Relaxed structures: CdSnAs2

Films of CdSnAs2 with (11-20) faces were cut to different thicknesses. Each has the bulk's composition, and bare surfaces. Indices refer to the conventional cell of the ordered crystal (R-3m). On the cubic axes of the simpler crystal in which Cd and Sn aren't told apart, (11-20) is of the type {110}. The in-plane lattice was held at the bulk's, and all atoms relaxed.

CdSnAs2 (R-3m), relaxed in optB88-vdW (CP2K):
{"group": "R-3m", "cell": {"a": 4.098, "c": 20.073}, "sites": [["As", "6c", 0, 0, 0.2497], ["Cd", "3b", 0, 0, 0.5], ["Sn", "3a", 0, 0, 0]]}

The (11-20) surface of CdSnAs2 (R-3m), 4.0 Å film, relaxed in optB88-vdW (CP2K):
8
Lattice="7.0973 0.0035 0 -2.3694 6.6907 0 0 0 14.9923" pbc="T T F"
As 0.421 1.803 5.761
As 4.307 4.891 5.761
Cd 2.364 3.347 6.326
Sn -1.185 3.345 7.264
Sn 0 0 7.728
Cd 3.549 0.002 8.666
As 5.492 1.546 9.232
As -0.764 5.149 9.232

The (11-20) surface of CdSnAs2 (R-3m), 6.0 Å film, relaxed in r2SCAN (VASP):
12
Lattice="7.0086 0.037 0 -2.308 6.5175 0 0 0 16.9846" pbc="T T F"
Sn -1.154 3.259 6.467
Cd 3.504 0.019 6.716
As 1.323 1.596 6.702
As 3.378 4.959 6.702
Sn 0 0 8.492
As 4.911 1.757 8.492
Cd 2.35 3.277 8.492
As -0.211 4.797 8.492
Cd 3.504 0.019 10.268
As 1.323 1.596 10.282
As 3.378 4.959 10.282
Sn -1.154 3.259 10.518

The (11-20) surface of CdSnAs2 (R-3m), 6.0 Å film, relaxed in optB88-vdW (CP2K):
12
Lattice="7.0973 0.0035 0 -2.3694 6.6907 0 0 0 16.9846" pbc="T T F"
Sn -1.185 3.345 6.388
Cd 3.549 0.002 6.648
As 1.349 1.627 6.651
As 3.379 5.067 6.651
Sn 0 0 8.492
As 4.962 1.789 8.492
Cd 2.364 3.347 8.492
As -0.234 4.906 8.492
Cd 3.549 0.002 10.336
As 1.349 1.627 10.333
As 3.379 5.067 10.333
Sn -1.185 3.345 10.596

The (11-20) surface of CdSnAs2 (R-3m), 8.0 Å film, relaxed in optB88-vdW (CP2K):
16
Lattice="7.0973 0.0035 0 -2.3694 6.6907 0 0 0 18.9769" pbc="T T F"
As 1.279 1.595 6.409
As 3.449 5.099 6.409
Sn -1.185 3.345 6.485
Cd 3.549 0.002 6.596
Sn 0 0 8.234
Cd 2.364 3.347 8.306
As 4.792 1.746 8.462
As -0.065 4.948 8.462
As 1.12 1.603 10.515
As 3.608 5.091 10.515
Cd 3.549 0.002 10.671
Sn -1.185 3.345 10.743
Cd 2.364 3.347 12.381
Sn 0 0 12.492
As 4.634 1.754 12.568
As 0.094 4.94 12.568
